Relaxed structures: Pb7Se6Te

Films of Pb7Se6Te were cut with (001) or (100) faces. Each has the bulk's composition, and bare surfaces. Indices refer to the conventional cell of the ordered crystal (C2/m). On the cubic axes of the simpler crystal in which Se and Te aren't told apart, (001) is of the type {210} and (100) is of the type {310}. The in-plane lattice was held at the bulk's, and all atoms relaxed.

Pb7Se6Te (C2/m), relaxed in HSE06:
{"group": "C2/m", "cell": {"a": 13.908, "b": 6.233, "c": 9.834, "beta": 98.13}, "sites": [["Pb", "2a", 0, 0, 0], ["Pb", "4i", 0.0733, 0.5, 0.7045], ["Pb", "4i", 0.143, 0, 0.4251], ["Pb", "4i", 0.2221, 0.5, 0.1465], ["Se", "4i", 0.0681, 0, 0.7111], ["Se", "4i", 0.1439, 0.5, 0.4239], ["Se", "4i", 0.2151, 0, 0.1442], ["Te", "2b", 0, 0.5, 0]]}

Pb7Se6Te (C2/m), relaxed in PBEsol:
{"group": "C2/m", "cell": {"a": 13.753, "b": 6.163, "c": 9.723, "beta": 98.15}, "sites": [["Pb", "2a", 0, 0, 0], ["Pb", "4i", 0.0734, 0.5, 0.7043], ["Pb", "4i", 0.1436, 0, 0.4266], ["Pb", "4i", 0.2224, 0.5, 0.1458], ["Se", "4i", 0.0678, 0, 0.711], ["Se", "4i", 0.1439, 0.5, 0.4233], ["Se", "4i", 0.2151, 0, 0.144], ["Te", "2b", 0, 0.5, 0]]}

Pb7Se6Te (C2/m), relaxed in r2SCAN:
{"group": "C2/m", "cell": {"a": 13.925, "b": 6.24, "c": 9.847, "beta": 98.13}, "sites": [["Pb", "2a", 0, 0, 0], ["Pb", "4i", 0.0733, 0.5, 0.7043], ["Pb", "4i", 0.1431, 0, 0.4253], ["Pb", "4i", 0.2223, 0.5, 0.1464], ["Se", "4i", 0.0681, 0, 0.7109], ["Se", "4i", 0.144, 0.5, 0.4238], ["Se", "4i", 0.2152, 0, 0.1442], ["Te", "2b", 0, 0.5, 0]]}

The (001) surface of Pb7Se6Te (C2/m), 9.6 Å film, relaxed in HSE06:
14
Lattice="6.2328 0 0 -3.1164 6.9538 0 0 0 21.2124" pbc="T T F"
Se 3.116 2.811 6.569
Pb 0 2.748 6.683
Pb 3.116 0.239 7.733
Se 0 0.158 7.793
Pb 3.116 4.276 9.018
Se 0 4.131 9.134
Pb 0 1.394 10.606
Te 3.116 1.394 10.606
Se 3.116 5.612 12.078
Pb 0 5.467 12.194
Se 0 2.63 13.42
Pb 3.116 2.55 13.48
Pb 0 0.041 14.529
Se 0 6.932 14.643

The (001) surface of Pb7Se6Te (C2/m), 9.6 Å film, relaxed in PBEsol:
14
Lattice="6.1627 0 0 -3.0814 6.8765 0 0 0 21.2124" pbc="T T F"
Se 3.081 2.786 6.599
Pb 0 2.738 6.742
Se 0 0.142 7.828
Pb 3.081 0.207 7.76
Pb 3.081 4.24 9.064
Se 0 4.125 9.2
Pb 0 1.379 10.606
Te 3.081 1.379 10.606
Se 3.081 5.509 12.012
Pb 0 5.394 12.148
Se 0 2.616 13.384
Pb 3.081 2.551 13.452
Pb 0 0.02 14.47
Se 0 6.848 14.614

The (001) surface of Pb7Se6Te (C2/m), 9.6 Å film, relaxed in r2SCAN:
14
Lattice="6.2404 0 0 -3.1202 6.9626 0 0 0 21.2124" pbc="T T F"
Se 3.12 2.824 6.571
Pb 0 2.766 6.678
Pb 3.12 0.238 7.724
Se 0 0.165 7.785
Pb 3.12 4.296 9.024
Se 0 4.143 9.139
Pb 0 1.396 10.606
Te 3.12 1.396 10.606
Se 3.12 5.612 12.073
Pb 0 5.459 12.188
Se 0 2.627 13.428
Pb 3.12 2.554 13.489
Pb 0 0.026 14.535
Se 0 6.931 14.641

The (100) surface of Pb7Se6Te (C2/m), 13.6 Å film, relaxed in HSE06:
28
Lattice="6.2328 0 0 0 9.8348 0 0 0 25.8633" pbc="T T F"
Pb 0 7.701 6.629
Se 3.116 7.853 6.638
Se 0 5.068 7.493
Pb 3.116 5.186 7.581
Se 3.116 1.988 8.578
Pb 0 2.138 8.577
Pb 3.116 8.978 9.283
Te 0 8.894 9.424
Se 3.116 5.808 10.414
Pb 0 5.79 10.49
Se 0 2.881 11.278
Pb 3.116 2.866 11.262
Se 3.116 9.795 12.525
Pb 0 9.747 12.626
Pb 3.116 6.964 13.238
Se 0 6.916 13.338
Pb 0 4.01 14.601
Se 3.116 3.995 14.585
Se 0 1.067 15.45
Pb 3.116 1.086 15.373
Te 3.116 7.817 16.439
Pb 0 7.733 16.581
Pb 3.116 4.738 17.286
Se 0 4.888 17.285
Pb 0 1.69 18.282
Se 3.116 1.808 18.371
Se 0 8.857 19.226
Pb 3.116 9.01 19.234

The (100) surface of Pb7Se6Te (C2/m), 13.6 Å film, relaxed in PBEsol:
28
Lattice="6.1627 0 0 0 9.7236 0 0 0 25.8633" pbc="T T F"
Pb 0 7.587 6.712
Se 3.081 7.747 6.692
Se 0 4.947 7.577
Pb 3.081 5.071 7.656
Se 3.081 1.971 8.611
Pb 0 2.112 8.673
Pb 3.081 8.853 9.337
Te 0 8.758 9.499
Pb 0 5.721 10.548
Se 3.081 5.766 10.453
Pb 3.081 2.829 11.325
Se 0 2.828 11.397
Se 3.081 9.704 12.491
Pb 0 9.661 12.621
Pb 3.081 6.86 13.242
Se 0 6.817 13.372
Pb 0 3.969 14.538
Se 3.081 3.97 14.466
Pb 3.081 1.077 15.315
Se 0 1.032 15.41
Te 3.081 7.764 16.365
Pb 0 7.669 16.527
Pb 3.081 4.686 17.191
Se 0 4.827 17.252
Pb 0 1.728 18.207
Se 3.081 1.851 18.286
Se 0 8.775 19.171
Pb 3.081 8.934 19.152

The (100) surface of Pb7Se6Te (C2/m), 13.6 Å film, relaxed in r2SCAN:
28
Lattice="6.2404 0 0 0 9.8468 0 0 0 25.8633" pbc="T T F"
Pb 0 7.713 6.624
Se 3.12 7.866 6.64
Se 0 5.071 7.491
Pb 3.12 5.187 7.576
Se 3.12 1.992 8.578
Pb 0 2.14 8.57
Pb 3.12 8.993 9.288
Te 0 8.899 9.429
Se 3.12 5.811 10.412
Pb 0 5.795 10.494
Se 0 2.878 11.284
Pb 3.12 2.869 11.276
Se 3.12 9.811 12.524
Pb 0 9.767 12.629
Pb 3.12 6.964 13.234
Se 0 6.92 13.339
Pb 0 4.015 14.587
Se 3.12 4.007 14.579
Pb 3.12 1.09 15.37
Se 0 1.073 15.452
Te 3.12 7.832 16.434
Pb 0 7.738 16.575
Pb 3.12 4.745 17.293
Se 0 4.892 17.285
Pb 0 1.697 18.287
Se 3.12 1.813 18.372
Se 0 8.866 19.224
Pb 3.12 9.018 19.239
